Relaxed structures: VRuSi

In VRuSi, every Ru atom was replaced by Ni or Pt. Each began in the structure of VRuSi, and the atoms and the lattice relaxed within its symmetry.

VPtSi (F-43m), held on the lattice of VRuSi, spin-polarized, relaxed in PBEsol (VASP):
{"group": "F-43m", "cell": {"a": 5.659}, "sites": [["Pt", "4a", 0, 0, 0], ["Si", "4c", 0.25, 0.25, 0.25], ["V", "4d", 0.25, 0.25, 0.75]]}
